ScAlBi2 (R-3m)

ScAlBi2 was built from ScAlAs2 (R-3m; itself made from ScN by substitution) by replacing As by Bi.

Method
VASP relaxed the cell in PBE, with PBE PAW potentials (Al, Sc_sv, Bi_d), a 450 eV cutoff, Gaussian smearing of 0.1 eV. That geometry also served for rSCAN (VASP). A copy was also relaxed with the machine-learned potential PET-OMAD-S.

Computing times, on virtual CPUs of a shared server
Method | k-points | One run
PBE (VASP) | 11×11×11 | 2.3 min on 1 CPU
rSCAN (VASP) | 11×11×11 | 5.4 min on 1 CPU
PET-OMAD-S | n/a | under 1 s on 1 CPU
One run is the wall time to compute the 4-atom cell from scratch, at fixed geometry with those k-points, plus any analysis of its bands, orbitals and charges, which differs between methods.

The density of states is a broadened average over interpolated bands, and can be 20% or more from the value at the Fermi level itself. The Fermi velocity is from interpolated bands, which at times puts it 10 to 20% too low.

Structure
The crystal is trigonal (R-3m). Its primitive cell in POSCAR format:
ScAlBi2
1.0
2.0677 -3.5813 0
-2.0677 -3.5813 0
0 2.3876 -7.3178
Al Sc Bi
1 1 2
Direct
0 0 0
0.5 0.5 0.5
0.2537 0.2537 0.7611
0.7463 0.7463 0.2389

Stability
At 0 K, local-orbital PBE in the program CP2K finds no imaginary vibration at the zone centre, though PET-OMAD-S finds it unstable, with imaginary vibration in a supercell of 16 atoms (down to 35i cm⁻¹).

Properties
Formation energy (eV/atom): PBE gives −0.123, PET-OMAD-S gives −0.170
Volume per atom (Å³): PBE gives 27.09, PET-OMAD-S gives 25.96
Bulk modulus (GPa): PET-OMAD-S gives 57
Density of states at E_F (states/eV per atom): PBE gives 0.56, rSCAN gives 0.49
Highest phonon at Γ (cm⁻¹): PET-OMAD-S gives 182
Mean Fermi velocity (10⁵ m/s): PBE gives 5.1, rSCAN gives 5.2

It has no band gap in PBE, and the states at the Fermi level are mainly Sc d and Bi p.